Relaxed structures: Sr5InGe2

In Sr5InGe2, one In atom in 4 was replaced by Al or Pb. All runs used one cell of 32 atoms, in which the atoms and the lattice relaxed.

Sr5InGe2 (Fmmm), relaxed in r2SCAN:
{"group": "Fmmm", "cell": {"a": 11.761, "b": 11.764, "c": 16.319}, "sites": [["Ge", "8g", 0.1112, 0, 0], ["Ge", "8h", 0, 0.1113, 0.5], ["In", "8f", 0.25, 0.25, 0.25], ["Sr", "8e", 0.25, 0.25, 0], ["Sr", "16m", 0, 0.1769, 0.1352], ["Sr", "16n", 0.1768, 0, 0.3648]]}

Sr5InGe2 (Fmmm), relaxed in PBEsol:
{"group": "Fmmm", "cell": {"a": 11.6, "b": 11.606, "c": 16.097}, "sites": [["Ge", "8g", 0.112, 0, 0], ["Ge", "8h", 0, 0.112, 0.5], ["In", "8f", 0.25, 0.25, 0.25], ["Sr", "8e", 0.25, 0.25, 0], ["Sr", "16m", 0, 0.1758, 0.1368], ["Sr", "16n", 0.1758, 0, 0.3632]]}

Sr5InGe2 (Fmmm), relaxed in r2SCAN+rVV10:
{"group": "Fmmm", "cell": {"a": 11.705, "b": 11.709, "c": 16.209}, "sites": [["Ge", "8g", 0.1114, 0, 0], ["Ge", "8h", 0, 0.1114, 0.5], ["In", "8f", 0.25, 0.25, 0.25], ["Sr", "8e", 0.25, 0.25, 0], ["Sr", "16m", 0, 0.1766, 0.1358], ["Sr", "16n", 0.1765, 0, 0.3642]]}

Sr5InGe2 (Fmmm), relaxed in HSE06:
{"group": "Fmmm", "cell": {"a": 11.782, "b": 11.785, "c": 16.454}, "sites": [["Ge", "8g", 0.1116, 0, 0], ["Ge", "8h", 0, 0.1116, 0.5], ["In", "8f", 0.25, 0.25, 0.25], ["Sr", "8e", 0.25, 0.25, 0], ["Sr", "16m", 0, 0.1765, 0.1341], ["Sr", "16n", 0.1763, 0, 0.3659]]}

Al substituting for In in Sr5InGe2 (Fmmm), 1 in 4, relaxed in r2SCAN:
{"group": "C222", "cell": {"a": 11.766, "b": 16.247, "c": 11.763}, "sites": [["Al", "2b", 0, 0.5, 0], ["Ge", "4k", 0.25, 0.25, 0.6388], ["Ge", "4k", 0.25, 0.25, 0.8612], ["Ge", "8l", 0.1388, 0.25, 0.2498], ["In", "2a", 0, 0, 0], ["In", "2c", 0, 0.5, 0.5], ["In", "2d", 0, 0, 0.5], ["Sr", "4g", 0, 0.2479, 0], ["Sr", "4h", 0, 0.2514, 0.5], ["Sr", "8l", 0.073, 0.386, 0.7518], ["Sr", "8l", 0.0738, 0.114, 0.7491], ["Sr", "8l", 0.248, 0.3861, 0.073], ["Sr", "8l", 0.2493, 0.114, 0.426]]}

Al substituting for In in Sr5InGe2 (Fmmm), 1 in 4, relaxed in PBEsol:
{"group": "C222", "cell": {"a": 11.592, "b": 16.074, "c": 11.586}, "sites": [["Al", "2b", 0, 0.5, 0], ["Ge", "4k", 0.25, 0.25, 0.6381], ["Ge", "4k", 0.25, 0.25, 0.8622], ["Ge", "8l", 0.138, 0.25, 0.2498], ["In", "2a", 0, 0, 0], ["In", "2c", 0, 0.5, 0.5], ["In", "2d", 0, 0, 0.5], ["Sr", "4g", 0, 0.249, 0], ["Sr", "4h", 0, 0.2509, 0.5], ["Sr", "8l", 0.074, 0.3875, 0.7516], ["Sr", "8l", 0.0742, 0.1131, 0.7497], ["Sr", "8l", 0.2484, 0.3875, 0.0741], ["Sr", "8l", 0.2497, 0.113, 0.4257]]}

Al substituting for In in Sr5InGe2 (Fmmm), 1 in 4, relaxed in r2SCAN+rVV10:
{"group": "C222", "cell": {"a": 11.703, "b": 16.171, "c": 11.699}, "sites": [["Al", "2b", 0, 0.5, 0], ["Ge", "4k", 0.25, 0.25, 0.6387], ["Ge", "4k", 0.25, 0.25, 0.8615], ["Ge", "8l", 0.1386, 0.25, 0.2498], ["In", "2a", 0, 0, 0], ["In", "2c", 0, 0.5, 0.5], ["In", "2d", 0, 0, 0.5], ["Sr", "4g", 0, 0.2488, 0], ["Sr", "4h", 0, 0.2509, 0.5], ["Sr", "8l", 0.0732, 0.3864, 0.7514], ["Sr", "8l", 0.0735, 0.1139, 0.7496], ["Sr", "8l", 0.2486, 0.3865, 0.0733], ["Sr", "8l", 0.2496, 0.1139, 0.4264]]}

Al substituting for In in Sr5InGe2 (Fmmm), 1 in 4, relaxed in HSE06:
{"group": "C222", "cell": {"a": 11.781, "b": 16.397, "c": 11.779}, "sites": [["Al", "2b", 0, 0.5, 0], ["Ge", "4k", 0.25, 0.25, 0.6386], ["Ge", "4k", 0.25, 0.25, 0.8616], ["Ge", "8l", 0.1385, 0.25, 0.2497], ["In", "2a", 0, 0, 0], ["In", "2c", 0, 0.5, 0.5], ["In", "2d", 0, 0, 0.5], ["Sr", "4g", 0, 0.2479, 0], ["Sr", "4h", 0, 0.2516, 0.5], ["Sr", "8l", 0.0731, 0.3849, 0.7523], ["Sr", "8l", 0.0736, 0.1156, 0.7492], ["Sr", "8l", 0.2477, 0.385, 0.0733], ["Sr", "8l", 0.2493, 0.1156, 0.4262]]}

Pb substituting for In in Sr5InGe2 (Fmmm), 1 in 4, relaxed in r2SCAN:
{"group": "C222", "cell": {"a": 11.754, "b": 16.276, "c": 11.75}, "sites": [["Ge", "4k", 0.25, 0.25, 0.6392], ["Ge", "4k", 0.25, 0.25, 0.8623], ["Ge", "8l", 0.1383, 0.2504, 0.2502], ["In", "2a", 0, 0, 0], ["In", "2c", 0, 0.5, 0.5], ["In", "2d", 0, 0, 0.5], ["Pb", "2b", 0, 0.5, 0], ["Sr", "4g", 0, 0.2486, 0], ["Sr", "4h", 0, 0.2513, 0.5], ["Sr", "8l", 0.0719, 0.1151, 0.7502], ["Sr", "8l", 0.0737, 0.386, 0.7514], ["Sr", "8l", 0.249, 0.3858, 0.0738], ["Sr", "8l", 0.2499, 0.115, 0.4276]]}

Pb substituting for In in Sr5InGe2 (Fmmm), 1 in 4, relaxed in PBEsol:
{"group": "C222", "cell": {"a": 11.596, "b": 16.086, "c": 11.591}, "sites": [["Ge", "4k", 0.25, 0.25, 0.6382], ["Ge", "4k", 0.25, 0.25, 0.8629], ["Ge", "8l", 0.1377, 0.2504, 0.2503], ["In", "2a", 0, 0, 0], ["In", "2c", 0, 0.5, 0.5], ["In", "2d", 0, 0, 0.5], ["Pb", "2b", 0, 0.5, 0], ["Sr", "4g", 0, 0.2494, 0], ["Sr", "4h", 0, 0.2507, 0.5], ["Sr", "8l", 0.0735, 0.1135, 0.7505], ["Sr", "8l", 0.0746, 0.3872, 0.7507], ["Sr", "8l", 0.2496, 0.3872, 0.0749], ["Sr", "8l", 0.2499, 0.3866, 0.4264]]}

Pb substituting for In in Sr5InGe2 (Fmmm), 1 in 4, relaxed in r2SCAN+rVV10:
{"group": "C222", "cell": {"a": 11.697, "b": 16.188, "c": 11.692}, "sites": [["Ge", "4k", 0.25, 0.25, 0.6392], ["Ge", "4k", 0.25, 0.25, 0.8626], ["Ge", "8l", 0.1383, 0.2505, 0.2502], ["In", "2a", 0, 0, 0], ["In", "2c", 0, 0.5, 0.5], ["In", "2d", 0, 0, 0.5], ["Pb", "2b", 0, 0.5, 0], ["Sr", "4g", 0, 0.2492, 0], ["Sr", "4h", 0, 0.2511, 0.5], ["Sr", "8l", 0.0721, 0.1148, 0.7505], ["Sr", "8l", 0.074, 0.3864, 0.7512], ["Sr", "8l", 0.2492, 0.3864, 0.0742], ["Sr", "8l", 0.2499, 0.3853, 0.4277]]}

Pb substituting for In in Sr5InGe2 (Fmmm), 1 in 4, relaxed in HSE06:
{"group": "C222", "cell": {"a": 11.779, "b": 16.385, "c": 11.778}, "sites": [["Ge", "4k", 0.25, 0.25, 0.6388], ["Ge", "4k", 0.25, 0.25, 0.8623], ["Ge", "8l", 0.138, 0.2503, 0.2498], ["In", "2a", 0, 0, 0], ["In", "2c", 0, 0.5, 0.5], ["In", "2d", 0, 0, 0.5], ["Pb", "2b", 0, 0.5, 0], ["Sr", "4g", 0, 0.2486, 0], ["Sr", "4h", 0, 0.2512, 0.5], ["Sr", "8l", 0.0723, 0.1165, 0.7505], ["Sr", "8l", 0.0737, 0.3854, 0.7516], ["Sr", "8l", 0.2486, 0.3853, 0.0737], ["Sr", "8l", 0.2496, 0.3835, 0.4267]]}
